Relaxed structures: GeSiC2

Biaxial strain was applied to GeSiC2 in the (0001) plane. Positive strain is tensile. The atoms and the rest of the lattice relaxed, so that the only stress is the imposed one.

GeSiC2 (R3m), relaxed in PBEsol (Quantum ESPRESSO):
{"group": "R3m", "cell": {"a": 3.147, "c": 16.149}, "sites": [["C", "3a", 0, 0, 0.5152], ["C", "3a", 0, 0, 0.6131], ["Ge", "3a", 0, 0, 0.1354], ["Si", "3a", 0, 0, 0.9864]]}

GeSiC2 (R3m), relaxed in optB88-vdW (VASP):
{"group": "R3m", "cell": {"a": 3.186, "c": 16.315}, "sites": [["C", "3a", 0, 0, 0.3866], ["C", "3a", 0, 0, 0.4844], ["Ge", "3a", 0, 0, 0.8648], ["Si", "3a", 0, 0, 0.0141]]}

GeSiC2 (R3m), +1% biaxial strain in the (0001) plane, relaxed in PBEsol (Quantum ESPRESSO):
{"group": "R3m", "cell": {"a": 3.179, "c": 16.12}, "sites": [["C", "3a", 0, 0, 0.3868], ["C", "3a", 0, 0, 0.485], ["Ge", "3a", 0, 0, 0.8645], ["Si", "3a", 0, 0, 0.0137]]}

GeSiC2 (R3m), +1% biaxial strain in the (0001) plane, relaxed in optB88-vdW (VASP):
{"group": "R3m", "cell": {"a": 3.218, "c": 16.289}, "sites": [["C", "3a", 0, 0, 0.3866], ["C", "3a", 0, 0, 0.4846], ["Ge", "3a", 0, 0, 0.8647], ["Si", "3a", 0, 0, 0.0141]]}

GeSiC2 (R3m), +2% biaxial strain in the (0001) plane, relaxed in PBEsol (Quantum ESPRESSO):
{"group": "R3m", "cell": {"a": 3.21, "c": 16.093}, "sites": [["C", "3a", 0, 0, 0.5148], ["C", "3a", 0, 0, 0.6133], ["Ge", "3a", 0, 0, 0.1357], ["Si", "3a", 0, 0, 0.9862]]}

GeSiC2 (R3m), +2% biaxial strain in the (0001) plane, relaxed in optB88-vdW (VASP):
{"group": "R3m", "cell": {"a": 3.25, "c": 16.264}, "sites": [["C", "3a", 0, 0, 0.3865], ["C", "3a", 0, 0, 0.4848], ["Ge", "3a", 0, 0, 0.8645], ["Si", "3a", 0, 0, 0.0142]]}

GeSiC2 (R3m), +3% biaxial strain in the (0001) plane, relaxed in PBEsol (Quantum ESPRESSO):
{"group": "R3m", "cell": {"a": 3.242, "c": 16.067}, "sites": [["C", "3a", 0, 0, 0.5147], ["C", "3a", 0, 0, 0.6133], ["Ge", "3a", 0, 0, 0.1358], ["Si", "3a", 0, 0, 0.9862]]}

GeSiC2 (R3m), +3% biaxial strain in the (0001) plane, relaxed in optB88-vdW (VASP):
{"group": "R3m", "cell": {"a": 3.282, "c": 16.24}, "sites": [["C", "3a", 0, 0, 0.3865], ["C", "3a", 0, 0, 0.4849], ["Ge", "3a", 0, 0, 0.8643], ["Si", "3a", 0, 0, 0.0142]]}

GeSiC2 (R3m), +3% biaxial strain in the (0001) plane, other dimensions held, relaxed in PBEsol (Quantum ESPRESSO):
{"group": "R3m", "cell": {"a": 3.242, "c": 16.149}, "sites": [["C", "3a", 0, 0, 0.5148], ["C", "3a", 0, 0, 0.6132], ["Ge", "3a", 0, 0, 0.1359], ["Si", "3a", 0, 0, 0.9861]]}

GeSiC2 (R3m), +3% biaxial strain in the (0001) plane, other dimensions held, relaxed in optB88-vdW (VASP):
{"group": "R3m", "cell": {"a": 3.282, "c": 16.315}, "sites": [["C", "3a", 0, 0, 0.3867], ["C", "3a", 0, 0, 0.4848], ["Ge", "3a", 0, 0, 0.8643], ["Si", "3a", 0, 0, 0.0142]]}
